Relaxed structures: Ag2GaAlO4

One point defect at a time was put into Ag2GaAlO4: Ag vacancy (site 2 of 2); H interstitial. The perfect cell has 32 atoms. Its lattice was held, and the atoms relaxed.

A neutral Ag vacancy (site 2 of 2) in Ag2GaAlO4 (I-4), 32-atom cell, spin-polarized, relaxed in r2SCAN:
{"group": "I-4", "cell": {"a": 7.131, "c": 16.465}, "sites": [["Ag", "2a", 0, 0, 0], ["Ag", "2b", 0, 0, 0.5], ["Ag", "2c", 0, 0.5, 0.25], ["Ag", "8g", 0.2429, 0.2513, 0.6325], ["Al", "4e", 0, 0, 0.2507], ["Al", "4f", 0, 0.5, 0.0016], ["Ga", "8g", 0.2459, 0.7472, 0.6259], ["O", "8g", 0.0428, 0.2997, 0.9405], ["O", "8g", 0.043, 0.8019, 0.1879], ["O", "8g", 0.0431, 0.8032, 0.6884], ["O", "8g", 0.0447, 0.3006, 0.4378]]}

A neutral Ag vacancy (site 2 of 2) in Ag2GaAlO4 (I-4), 32-atom cell, spin-polarized, relaxed in PBEsol (doubtful):
{"group": "I-4", "cell": {"a": 7.057, "c": 16.65}, "sites": [["Ag", "2a", 0, 0, 0], ["Ag", "2b", 0, 0, 0.5], ["Ag", "2c", 0, 0.5, 0.25], ["Ag", "8g", 0.2444, 0.249, 0.6338], ["Al", "4e", 0, 0, 0.251], ["Al", "4f", 0, 0.5, 0.001], ["Ga", "8g", 0.2455, 0.7473, 0.6257], ["O", "8g", 0.0391, 0.2965, 0.94], ["O", "8g", 0.0405, 0.7995, 0.6886], ["O", "8g", 0.041, 0.7993, 0.1879], ["O", "8g", 0.0423, 0.2971, 0.4385]]}

A neutral H interstitial in Ag2GaAlO4 (I-4), 32-atom cell, relaxed in r2SCAN:
33
Lattice="5.0427 -5.0427 0 -5.0427 -5.0427 0 -5.0427 0 -8.2327" pbc="T T T"
Ga -7.542 -7.545 -8.21
Ag -0.031 -5.004 -8.199
O -6.221 -3.212 -7.222
O -3.833 -1.731 -7.203
O -3.766 -6.787 -7.091
O -1.219 -3.251 -7.139
H -6.596 -4.023 -6.816
Ag -2.475 -5.01 -6.155
Al -5.028 -7.556 -6.136
Al -4.974 -2.46 -6.115
Ag -7.737 -5.327 -5.729
O -4.277 -3.763 -5.202
O -4.28 -8.801 -5.14
O -5.793 -6.32 -5.143
O -0.756 -6.328 -5.128
Ag -2.524 -7.555 -4.081
Ga -5 -5.034 -4.092
Ga -0.032 -5.02 -4.049
Ag -2.535 -2.592 -4.01
O -1.251 -9.292 -3.053
O 1.321 -5.782 -3.053
O -3.711 -5.791 -3.037
O -1.283 -4.245 -2.974
Ag 0.002 -7.551 -2.082
Al 2.562 -5.01 -2.065
Ag 0.052 -2.486 -2.051
Al -2.518 -5.033 -2.002
O -1.731 -1.213 -1.066
O -1.727 -6.237 -1.001
O -3.301 -3.821 -1
O 1.798 -3.793 -1.049
Ag 0.145 -5.158 -0.194
Ga 2.443 -7.484 -0.06

A neutral H interstitial in Ag2GaAlO4 (I-4), 32-atom cell, relaxed in PBEsol:
33
Lattice="4.9901 -4.9901 0 -4.9901 -4.9901 0 -4.9901 0 -8.3252" pbc="T T T"
Ga -7.476 -7.456 -8.3
Ag -0.061 -4.95 -8.292
O -6.149 -3.217 -7.312
O -3.799 -1.664 -7.28
O -3.709 -6.682 -7.165
O -1.208 -3.224 -7.224
H -6.573 -4.001 -6.86
Al -4.967 -7.472 -6.211
Ag -2.427 -4.949 -6.239
Al -4.929 -2.429 -6.189
Ag -7.654 -5.286 -5.752
O -4.198 -3.725 -5.274
O -4.215 -8.727 -5.216
O -5.749 -6.251 -5.197
O -0.796 -6.276 -5.173
Ag -2.512 -7.501 -4.117
Ga -4.94 -4.969 -4.138
Ga -0.047 -4.973 -4.097
Ag -2.528 -2.573 -4.059
O -1.221 -9.156 -3.075
O -3.662 -5.754 -3.082
O 1.311 -5.739 -3.098
O -1.269 -4.16 -3.005
Ag 0.026 -7.459 -2.093
Al 2.541 -4.955 -2.089
Ag 0.075 -2.461 -2.097
Al -2.493 -4.973 -2.023
O 1.755 -3.758 -1.051
O -1.676 -1.216 -1.1
O -1.686 -6.172 -1.017
O -3.301 -3.788 -0.996
Ag 0.148 -5.119 -0.214
Ga 2.425 -7.403 -0.062
